LuScO2I2 (P4mm)

LuScO2I2 was modelled from LuScO2Br2 (P4mm; itself made from ScOBr by substitution) by replacing Br by I.

PBE+D3(BJ): plane-wave DFT (VASP), gave the structure
HSE06: hybrid DFT (Quantum ESPRESSO), at the PBE+D3(BJ) geometry
SevenNet-l3i5+D3(BJ): machine-learned potential, relaxed for itself

Computing times, on virtual CPUs of a shared server
Method | k-points | One run
PBE+D3(BJ) (VASP) | 8×8×3 | not given
r2SCAN+rVV10 (VASP) | 8×8×3 | not given
HSE06 (Quantum ESPRESSO) | 4×4×2 | 3.9 min on 12 CPUs
SevenNet-l3i5+D3(BJ) | n/a | under 1 s on 1 CPU
One run is the wall time to compute the 6-atom cell from scratch, at fixed geometry with those k-points, plus any analysis of its bands, orbitals and charges, which differs between methods.

Spin-orbit coupling is left out of the properties listed below, though the crystal holds I. The formation energy's elemental references include the I2 molecule. PBE+D3(BJ) (VASP): With the Lu_3 pseudopotential, Lu's bonds to O and F come out up to about 1% shorter than in all-electron runs with the same functional, and volumes up to 4% smaller. In PBE+D3(BJ), the conduction edge lies off the points of symmetry and was only roughly located, which at times puts the electron mass 10% or more off. In PBE+D3(BJ), the valence edge lies off the points of symmetry and was only roughly located, which at times puts the hole mass 10% or more off.

The crystal is tetragonal (P4mm). Its primitive cell in extended XYZ format, in Å:
6
Lattice="-3.7681 0 0 0 -3.7681 0 0 0 9.0091" pbc="T T T"
O 0 -1.884 0.038
O -1.884 0 0.038
Sc 0 0 1.005
I 0 0 6.082
I -1.884 -1.884 2.888
Lu -1.884 -1.884 7.968

Lu has 4 I at 3.26 and 4 O at 2.17 Å; Sc has 4 I at 3.26 and 4 O at 2.12 Å.

Band gap (eV): PBE+D3(BJ) gives 2.08, HSE06 gives 3.01
Formation energy (eV/atom): PBE+D3(BJ) gives −2.831, SevenNet-l3i5+D3(BJ) gives −2.832
Volume per atom (Å³): PBE+D3(BJ) gives 21.32, SevenNet-l3i5+D3(BJ) gives 21.38
Bulk modulus (GPa): PBE+D3(BJ) gives 41
Harmonic-mean electron mass (m_e): PBE+D3(BJ) gives 2.646
Harmonic-mean hole mass (m_e): PBE+D3(BJ) gives 0.63

In PBE+D3(BJ) the gap is indirect; the valence edge is mainly I p; the conduction edge is mainly Sc d.

At 0 K, PBE+D3(BJ) finds no imaginary vibration at the zone centre, though SevenNet-l3i5+D3(BJ) finds it unstable against strain.